Crystal record: Fe3Pb (P4mm)

Fe3Pb was modelled from Mn3Ge (Pm-3m) by replacing Ge by Pb, then replacing Mn by Fe.

Structure relaxed by r2SCAN in the program VASP. Relaxed separately: PBEsol (VASP).

Computing times, on virtual CPUs of a shared Intel Xeon server
Method | k-points | One run
r2SCAN (VASP) | 10×10×5 | not given
PBEsol (VASP) | 10×10×5 | not given
mBEEF (VASP) | 10×10×5 | not given
PBEsol+DMFT (w2dynamics) | 14×14×14 | 14 min on 8 CPUs
One run is the wall time to compute the 8-atom cell from scratch, at fixed geometry with those k-points, plus any analysis of its bands, orbitals and charges, which differs between methods. DMFT's k-points and times are for primitive cells, which can have fewer atoms, and one run covers its bands and all the iterations of its loop.

r2SCAN tends to overstate a metal's moments. The density of states is a broadened average over interpolated bands, and can be 20% or more from the value at the Fermi level itself. Bulk Fe3Pb was computed with one antiparallel order, which can lower its symmetry. At its relaxed geometry under PBEsol, the parallel order ends about 75 meV per magnetic atom lower, so the moment, gap and stability given are not the ground state's.

The crystal is tetragonal (P4mm). Its 8-atom cell in fractional coordinates:
a, b, c = 3.848, 3.848, 8.169 Å; α, β, γ = 90°, 90°, 90°
Fe 0 0.5 0.2443
Fe 0.5 0 0.2443
Fe 0.5 0.5 0.0193
Fe 0 0.5 0.7443
Fe 0.5 0 0.7443
Fe 0.5 0.5 0.5193
Pb 0 0 0.9921
Pb 0 0 0.4921

Property | r2SCAN | PBEsol
Formation energy (eV/atom) | 0.462 | 0.463
Volume per atom (Å³) | 15.12 | 14.06
Density of states within 0.4 eV of E_F (states/eV per atom) | 0.85 | 1.13

It has no band gap in r2SCAN, and the states at the Fermi level are mainly Fe d. Dynamical mean-field theory (PBEsol+DMFT in w2dynamics; U = 6.6 eV and J = 0.82 eV on Fe d) describes the paramagnet at 600 K. Such results depend on U and J. The paramagnet is a bad metal, in which d electrons of Fe scatter too strongly to form quasiparticles, so it has no mass enhancement. It has unscreened d moments of up to 2.3 μB.

The machine-learned potential MACE-MPA-0 relaxes the crystal into a higher symmetry, or very nearly so. In r2SCAN it is unstable against its elements.